Relaxed structures: CsRbMg2Bi2

In CsRbMg2Bi2, every Mg atom was replaced by Ca, Zn or Cd. Each began in the structure of CsRbMg2Bi2, and the atoms and the lattice relaxed within its symmetry.

CsRbMg2Bi2 (P4mm), relaxed in PBEsol (VASP):
{"group": "P4mm", "cell": {"a": 4.966, "c": 8.86}, "sites": [["Bi", "1a", 0, 0, 0.4522], ["Bi", "1b", 0.5, 0.5, 0.8326], ["Cs", "1a", 0, 0, 0.9984], ["Mg", "2c", 0, 0.5, 0.6433], ["Rb", "1b", 0.5, 0.5, 0.3038]]}

CsRbCa2Bi2 (P4mm), relaxed in PBEsol (VASP):
{"group": "P4mm", "cell": {"a": 5.432, "c": 8.701}, "sites": [["Bi", "1a", 0, 0, 0.4491], ["Bi", "1b", 0.5, 0.5, 0.8416], ["Ca", "2c", 0, 0.5, 0.6448], ["Cs", "1a", 0, 0, 0.0085], ["Rb", "1b", 0.5, 0.5, 0.2848]]}

CsRbZn2Bi2 (P4mm), relaxed in PBEsol (VASP):
{"group": "P4mm", "cell": {"a": 4.832, "c": 8.618}, "sites": [["Bi", "1a", 0, 0, 0.4632], ["Bi", "1b", 0.5, 0.5, 0.82], ["Cs", "1a", 0, 0, 0.9831], ["Rb", "1b", 0.5, 0.5, 0.3221], ["Zn", "2c", 0, 0.5, 0.6426]]}

CsRbCd2Bi2 (P4mm), relaxed in PBEsol (VASP):
{"group": "P4mm", "cell": {"a": 4.987, "c": 8.803}, "sites": [["Bi", "1a", 0, 0, 0.4456], ["Bi", "1b", 0.5, 0.5, 0.8386], ["Cd", "2c", 0, 0.5, 0.643], ["Cs", "1a", 0, 0, 0.9872], ["Rb", "1b", 0.5, 0.5, 0.3161]]}

CsRbCd2Bi2 (P4mm), held on the lattice of CsRbMg2Bi2, relaxed in PBEsol (VASP):
{"group": "P4mm", "cell": {"a": 4.967, "c": 8.852}, "sites": [["Bi", "1a", 0, 0, 0.4454], ["Bi", "1b", 0.5, 0.5, 0.8384], ["Cd", "2c", 0, 0.5, 0.6429], ["Cs", "1a", 0, 0, 0.9879], ["Rb", "1b", 0.5, 0.5, 0.3159]]}
